Relaxed structures: Zr2AlN

Films of Zr2AlN with (10-10) faces were cut to different thicknesses. Each has the bulk's composition, and bare surfaces. Indices refer to the conventional cell of the ordered crystal (P63/mmc). The in-plane lattice was held at the bulk's, and all atoms relaxed.

Zr2AlN (P63/mmc), relaxed in PBE (VASP):
{"group": "P6_3/mmc", "cell": {"a": 3.254, "c": 14.405}, "sites": [["Al", "2d", "1/3", "2/3", 0.75], ["N", "2a", 0, 0, 0], ["Zr", "4f", "1/3", "2/3", 0.0885]]}

The (10-10) surface of Zr2AlN (P63/mmc), 5.6 Å film, relaxed in PBE (VASP):
16
Lattice="3.2539 0 0 0 14.4052 0 0 0 17.6948" pbc="T T F"
Al 0 10.804 6.063
Zr 0 1.926 7.137
Zr 0 5.277 7.137
N 1.627 0.525 7.479
N 1.627 6.678 7.479
Zr 0 8.224 7.909
Zr 0 13.383 7.909
Al 1.627 10.804 8.29
Al 0 3.601 9.405
Zr 1.627 1.022 9.786
Zr 1.627 6.181 9.786
N 0 7.727 10.215
N 0 13.88 10.215
Zr 1.627 9.128 10.558
Zr 1.627 12.479 10.558
Al 1.627 3.601 11.632

The (10-10) surface of Zr2AlN (P63/mmc), 8.5 Å film, relaxed in PBE (VASP):
24
Lattice="3.2539 0 0 0 14.4052 0 0 0 20.5117" pbc="T T F"
Al 0 10.804 6.704
Zr 0 1.847 6.86
Zr 0 5.356 6.86
N 1.627 0.46 7.376
N 1.627 6.742 7.376
Zr 0 8.162 8.117
Zr 0 13.446 8.117
Al 1.627 10.804 9.02
Al 0 3.601 9.059
Zr 1.627 1.338 9.549
Zr 1.627 5.865 9.549
N 0 0 10.256
N 0 7.203 10.256
Zr 1.627 8.54 10.963
Zr 1.627 13.067 10.963
Al 1.627 3.601 11.492
Al 0 10.804 11.453
Zr 0 0.959 12.395
Zr 0 6.243 12.395
N 1.627 7.663 13.136
N 1.627 13.945 13.136
Zr 0 9.049 13.652
Zr 0 12.558 13.652
Al 0 3.601 13.808

The (10-10) surface of Zr2AlN (P63/mmc), 11.3 Å film, relaxed in PBE (VASP):
32
Lattice="3.2539 0 0 0 14.4052 0 0 0 23.3286" pbc="T T F"
Zr 0 1.721 6.767
Zr 0 5.482 6.767
Al 0 10.804 6.828
N 1.627 0.365 7.348
N 1.627 6.837 7.348
Zr 0 8.205 8.186
Zr 0 13.403 8.186
Al 0 3.601 8.893
Al 1.627 10.804 9.205
Zr 1.627 1.353 9.462
Zr 1.627 5.849 9.462
N 0 0.022 10.264
N 0 7.18 10.264
Zr 1.627 8.466 11.097
Zr 1.627 13.142 11.097
Al 1.627 3.601 11.379
Al 0 10.804 11.95
Zr 0 1.264 12.232
Zr 0 5.939 12.232
N 1.627 7.225 13.064
N 1.627 14.383 13.064
Zr 0 8.556 13.867
Zr 0 13.052 13.867
Al 0 3.601 14.124
Al 1.627 10.804 14.436
Zr 1.627 1.002 15.143
Zr 1.627 6.2 15.143
N 0 7.568 15.981
N 0 14.04 15.981
Al 1.627 3.601 16.5
Zr 1.627 8.923 16.562
Zr 1.627 12.684 16.562

The (10-10) surface of Zr2AlN (P63/mmc), 14.1 Å film, relaxed in PBE (VASP):
40
Lattice="3.2539 0 0 0 14.4052 0 0 0 26.1455" pbc="T T F"
Zr 0 1.691 6.751
Zr 0 5.511 6.751
Al 0 10.804 6.843
N 1.627 0.333 7.337
N 1.627 6.869 7.337
Zr 0 8.222 8.192
Zr 0 13.386 8.192
Al 0 3.601 8.86
Al 1.627 10.804 9.234
Zr 1.627 1.325 9.439
Zr 1.627 5.877 9.439
N 0 7.216 10.252
N 0 14.391 10.252
Zr 1.627 8.479 11.148
Zr 1.627 13.129 11.148
Al 1.627 3.601 11.337
Al 0 10.804 12.097
Zr 0 1.276 12.185
Zr 0 5.926 12.185
N 1.627 0 13.073
N 1.627 7.203 13.073
Al 0 3.601 14.048
Zr 0 8.479 13.961
Zr 0 13.129 13.961
Al 1.627 10.804 14.809
Zr 1.627 1.276 14.998
Zr 1.627 5.927 14.998
N 0 0.014 15.893
N 0 7.189 15.893
Zr 1.627 8.528 16.707
Zr 1.627 13.08 16.707
Al 1.627 3.601 16.911
Al 0 10.804 17.286
Zr 0 1.019 17.954
Zr 0 6.183 17.954
N 1.627 7.536 18.808
N 1.627 14.072 18.808
Al 0 3.601 19.302
Zr 0 8.894 19.394
Zr 0 12.714 19.394
